Cd2NF (Fd-3m)

This crystal was built from Ca2NF (Fd-3m) by replacing Ca by Cd.

Method
VASP relaxed the cell in r2SCAN, with PBE PAW potentials (N, F, Cd), a 520 eV cutoff, Gaussian smearing of 0.1 eV. A copy was also relaxed with PBEsol (VASP) and the machine-learned potential PET-MAD-S 1.6.

Computing times, on virtual CPUs of a shared Intel Xeon server
Method | k-points | One run
r2SCAN (VASP) | 6×6×6 | not given
r2SCAN (GPAW) | 6×6×6 | 5.2 min on 8 CPUs
PBEsol (VASP) | 6×6×6 | not given
TASK (GPAW) | 6×6×6 | 7.4 min on 8 CPUs
mBJ (VASP) | 6×6×6 | not given
HSE06 (VASP) | 6×6×6 | not given
HSE12s (VASP) | 3×3×3 | not given
PET-MAD-S 1.6 | n/a | under 1 s on 1 CPU
One run is the wall time to compute the 16-atom cell from scratch, at fixed geometry with those k-points, plus any analysis of its bands, orbitals and charges, which differs between methods. HSE06 (VASP) takes its exact exchange from every second k-point along each axis. Semilocal runs correct the energies, forces and stresses of HSE12s (VASP) for a coarse k-mesh, and a single run's time leaves them out.

A machine-learned potential finds that this structure, once disturbed, distorts and gains at least 8 meV per atom.

Structure
The crystal is cubic (Fd-3m). Its primitive cell in POSCAR format:
Cd2NF
1.0
0 4.8865 4.8865
4.8865 0 4.8865
4.8865 4.8865 0
N F Cd
4 4 8
Direct
0.625 0.625 0.625
0.125 0.625 0.625
0.625 0.625 0.125
0.625 0.125 0.625
0.125 0.125 0.125
0.625 0.125 0.125
0.125 0.125 0.625
0.125 0.625 0.125
0.8624 0.8624 0.8624
0.3876 0.3876 0.3876
0.8372 0.3876 0.3876
0.4128 0.8624 0.8624
0.8624 0.8624 0.4128
0.3876 0.3876 0.8372
0.3876 0.8372 0.3876
0.8624 0.4128 0.8624

Stability
At 0 K, PET-MAD-S 1.6 finds it unstable, with imaginary vibration at the zone centre (down to 44i cm⁻¹).

Properties
Method | Formation energy (eV/atom) | Volume per atom (Å³) | Bulk modulus (GPa)
r2SCAN | −0.606 | 14.58 | n/a
PBEsol | −0.445 | 14.39 | n/a
PET-MAD-S 1.6 | −0.631 | 14.38 | 100

It has no band gap in r2SCAN. It has none in HSE06 or HSE12s either.

Experiment
The measured optical gap is 2.48 eV at 298 K (quoted by Dudarev, 2023; on samples of about this composition whose sites are disordered; an optical onset is not the band gap), while HSE06 gives 0.00 eV.